Relaxed structures: Sr2SnO4

In Sr2SnO4, one O atom in 16 (site 3 of 3) was replaced by H, As or Br. All runs used one cell of 28 atoms, in which the atoms and the lattice relaxed.

H substituting for O (site 3 of 3) in Sr2SnO4 (P42/ncm), 1 in 16, relaxed in r2SCAN (VASP):
28
Lattice="5.8528 -0.0026 0.0017 -0.0026 5.8528 0.0017 0.0035 0.0035 12.5479" pbc="T T T"
Sn 5.847 5.847 0.114
O 1.474 1.474 0.356
Sr 5.761 3.001 1.878
Sr 3.001 5.761 1.878
O 3.202 3.202 2.075
O 5.575 5.575 2.127
O 2.68 0.241 4.248
O 0.241 2.68 4.248
Sr 0.084 0.084 4.461
Sr 2.848 2.848 4.45
O 4.397 4.397 5.963
O 4.39 1.456 6.287
Sn 5.851 2.917 6.287
O 1.456 4.39 6.287
Sn 2.917 5.851 6.287
O 1.454 1.454 6.621
Sr 5.743 5.743 7.977
Sr 2.997 2.997 8.125
O 5.614 3.175 8.336
O 3.175 5.614 8.336
H 0.285 0.285 10.333
O 2.63 2.63 10.466
Sr 2.866 0.097 10.738
Sr 0.097 2.866 10.738
O 4.4 4.4 12.131
O 4.402 1.481 12.489
Sn 2.937 2.937 12.542
O 1.481 4.402 12.489

H substituting for O (site 3 of 3) in Sr2SnO4 (P42/ncm), 1 in 16, relaxed in PBEsol (VASP):
28
Lattice="5.8616 -0.0024 0.0017 -0.0024 5.8616 0.0017 0.0036 0.0036 12.3988" pbc="T T T"
Sn 5.857 5.857 0.109
O 1.475 1.475 0.391
Sr 5.755 3.02 1.853
Sr 3.02 5.755 1.853
O 3.234 3.234 2.06
O 5.551 5.551 2.116
O 2.652 0.275 4.184
O 0.275 2.652 4.184
Sr 0.098 0.098 4.411
Sr 2.838 2.838 4.398
O 4.404 4.404 5.846
O 4.398 1.456 6.214
Sn 5.861 2.92 6.213
O 1.456 4.398 6.214
Sn 2.92 5.861 6.213
O 1.455 1.455 6.599
Sr 5.738 5.738 7.887
Sr 3.017 3.017 8.024
O 5.59 3.211 8.253
O 3.211 5.59 8.253
H 0.307 0.307 10.24
O 2.597 2.597 10.321
Sr 2.864 0.109 10.612
Sr 0.109 2.864 10.612
O 4.413 4.413 11.937
O 4.417 1.485 12.325
O 1.485 4.417 12.325
Sn 2.942 2.942 12.385

As substituting for O (site 3 of 3) in Sr2SnO4 (P42/ncm), 1 in 16, relaxed in r2SCAN (VASP):
28
Lattice="5.8462 -0.0085 0.0207 -0.0085 5.8462 0.0207 0.0431 0.0431 12.9061" pbc="T T T"
Sn 2.92 2.92 0.139
Sn 0.039 0.039 0.235
O 4.371 1.459 0.181
O 1.459 4.371 0.181
O 1.482 1.482 0.573
Sr 5.751 3.007 1.976
Sr 3.007 5.751 1.976
O 3.176 3.176 2.192
O 5.6 5.6 2.248
O 2.689 0.224 4.363
O 0.224 2.689 4.363
Sr 0.096 0.096 4.514
Sr 2.847 2.847 4.568
O 4.399 4.399 6.08
O 4.369 1.462 6.385
Sn 5.839 2.902 6.413
O 1.462 4.369 6.385
Sn 2.902 5.839 6.413
O 1.471 1.471 6.708
Sr 5.709 5.709 7.921
Sr 2.97 2.97 8.387
O 5.612 3.153 8.463
O 3.153 5.612 8.463
As 0.251 0.251 10.61
O 2.77 2.77 10.95
Sr 3.136 0.112 11.009
Sr 0.112 3.136 11.009
O 4.428 4.428 12.75

As substituting for O (site 3 of 3) in Sr2SnO4 (P42/ncm), 1 in 16, relaxed in PBEsol (VASP):
28
Lattice="5.8554 -0.0113 0.0204 -0.0113 5.8554 0.0204 0.0429 0.0429 12.7566" pbc="T T T"
Sn 2.917 2.917 0.137
Sn 0.045 0.045 0.238
O 4.365 1.45 0.177
O 1.45 4.365 0.177
O 1.483 1.483 0.652
Sr 5.738 3.023 1.948
Sr 3.023 5.738 1.948
O 3.213 3.213 2.18
O 5.566 5.566 2.234
O 2.659 0.256 4.302
O 0.256 2.659 4.302
Sr 0.113 0.113 4.458
Sr 2.836 2.836 4.515
O 4.413 4.413 5.963
O 4.368 1.469 6.315
Sn 5.847 2.902 6.341
O 1.469 4.368 6.315
Sn 2.902 5.847 6.341
O 1.472 1.472 6.689
Sr 5.7 5.7 7.817
Sr 2.988 2.988 8.289
O 5.588 3.187 8.384
O 3.187 5.588 8.384
As 0.285 0.285 10.479
O 2.724 2.724 10.803
Sr 3.169 0.134 10.864
Sr 0.134 3.169 10.864
O 4.427 4.427 12.539

Br substituting for O (site 3 of 3) in Sr2SnO4 (P42/ncm), 1 in 16, relaxed in r2SCAN (VASP):
28
Lattice="5.8826 0.0042 0.0376 0.0042 5.8826 0.0376 0.0797 0.0797 12.9747" pbc="T T T"
O 4.478 1.523 0.075
Sn 2.978 2.978 0.121
O 1.523 4.478 0.075
Sn 0.042 0.042 0.37
O 1.514 1.514 0.526
Sr 5.793 3.043 2.066
Sr 3.043 5.793 2.066
O 3.24 3.24 2.219
O 5.599 5.599 2.4
O 2.683 0.256 4.405
O 0.256 2.683 4.405
Sr 0.109 0.109 4.6
Sr 2.87 2.87 4.633
O 4.427 4.427 6.121
O 4.392 1.478 6.431
O 1.478 4.392 6.431
Sn 5.882 2.92 6.489
Sn 2.92 5.882 6.489
O 1.461 1.461 6.786
Sr 5.704 5.704 7.939
Sr 3.024 3.024 8.446
O 5.636 3.227 8.546
O 3.227 5.636 8.546
Br 0.349 0.349 10.498
O 2.789 2.789 10.955
Sr 3.202 0.2 11.168
Sr 0.2 3.202 11.168
O 4.555 4.555 12.773

Br substituting for O (site 3 of 3) in Sr2SnO4 (P42/ncm), 1 in 16, relaxed in PBEsol (VASP):
28
Lattice="5.8866 0.0058 0.0376 0.0058 5.8866 0.0376 0.0809 0.0809 12.8162" pbc="T T T"
O 4.491 1.529 0.058
Sn 2.979 2.979 0.113
O 1.529 4.491 0.058
Sn 0.046 0.046 0.366
O 1.515 1.515 0.579
Sr 5.78 3.058 2.035
Sr 3.058 5.78 2.035
O 3.267 3.267 2.204
O 5.57 5.57 2.385
O 2.655 0.284 4.342
O 0.284 2.655 4.342
Sr 0.122 0.122 4.543
Sr 2.857 2.857 4.576
O 4.432 4.432 6.013
O 4.392 1.479 6.358
Sn 5.885 2.919 6.417
O 1.479 4.392 6.358
Sn 2.919 5.885 6.417
O 1.462 1.462 6.76
Sr 5.696 5.696 7.841
Sr 3.04 3.04 8.343
O 5.613 3.254 8.468
O 3.254 5.613 8.468
Br 0.376 0.376 10.369
O 2.759 2.759 10.801
Sr 3.223 0.214 11.01
Sr 0.214 3.223 11.01
O 4.567 4.567 12.578
